Relaxed structures: CuIn

The crystal structure of CuIn was changed from P4/mmm to CuPt type, CsCl type or Cmmm. The composition was held, and the atoms and the lattice relaxed within each structure's symmetry.

CuIn (R-3m), unstable to distortion according to a learned potential, relaxed in PBEsol (GPAW):
{"group": "R-3m", "cell": {"a": 3.107, "c": 12.453}, "sites": [["Cu", "3b", 0, 0, 0.5], ["In", "3a", 0, 0, 0]]}
